Relaxed structures: LaGaSb2

Films of LaGaSb2 with (110) faces were cut to different thicknesses. Each has the bulk's composition, and bare surfaces. Indices refer to the conventional cell of the ordered crystal (C2221). The in-plane lattice was held at the bulk's, and all atoms relaxed.

LaGaSb2 (C2221), relaxed in PBEsol (VASP):
{"group": "C222_1", "cell": {"a": 4.329, "b": 22.703, "c": 4.364}, "sites": [["Ga", "4a", 0.1528, 0, 0], ["La", "4b", 0, 0.137, 0.25], ["Sb", "4b", 0, 0.2497, 0.75], ["Sb", "4b", 0, 0.4107, 0.25]]}

The (110) surface of LaGaSb2 (C2221), 4.3 Å film, relaxed in PBEsol (VASP):
8
Lattice="4.3643 0 0 0 11.556 0 0 0 16.4931" pbc="T T F"
Sb 1.364 1.421 5.987
Sb 3.546 5.28 7.346
Ga 1.364 11.118 7.77
La 3.546 2.14 8.031
La 1.364 7.794 8.462
Ga 3.546 10.372 8.723
Sb 1.364 4.654 9.147
Sb 3.546 8.513 10.506

The (110) surface of LaGaSb2 (C2221), 8.5 Å film, relaxed in PBEsol (VASP):
16
Lattice="4.3643 0 0 0 11.556 0 0 0 20.746" pbc="T T F"
Sb 1.364 1.852 6.144
Sb 3.546 5.579 7.392
Ga 1.363 11.195 7.412
La 1.364 8.075 8.23
La 3.546 2.437 8.466
Ga 3.545 10.656 8.771
Sb 1.364 5.03 9.263
Sb 1.364 0.731 10.257
Sb 3.546 8.392 10.489
Sb 3.546 4.093 11.483
Ga 1.363 10.023 11.975
La 1.364 6.686 12.28
La 3.546 1.047 12.516
Ga 3.545 9.484 13.334
Sb 1.364 3.544 13.354
Sb 3.546 7.271 14.602

The (110) surface of LaGaSb2 (C2221), 12.8 Å film, relaxed in PBEsol (VASP):
24
Lattice="4.3643 0 0 0 11.556 0 0 0 24.9988" pbc="T T F"
Sb 1.321 1.951 6.316
Sb 3.476 5.537 7.301
Ga 1.377 11.315 7.64
La 1.28 8.022 7.997
La 3.491 2.481 8.624
Ga 3.563 10.739 8.934
Sb 1.297 5.059 9.245
Sb 3.464 8.34 10.229
Sb 1.324 0.814 10.488
Sb 3.493 4.405 11.496
Ga 1.884 10.131 11.878
La 1.308 6.901 12.108
La 3.49 1.411 12.891
Ga 4.066 9.737 13.121
Sb 1.311 3.907 13.503
Sb 3.506 7.498 14.511
Sb 1.282 11.528 14.77
Sb 3.479 3.253 15.754
Ga 1.381 9.128 16.065
La 1.309 5.83 16.375
La 3.462 0.29 17.002
Ga 3.559 8.553 17.359
Sb 1.294 2.775 17.698
Sb 3.503 6.36 18.683
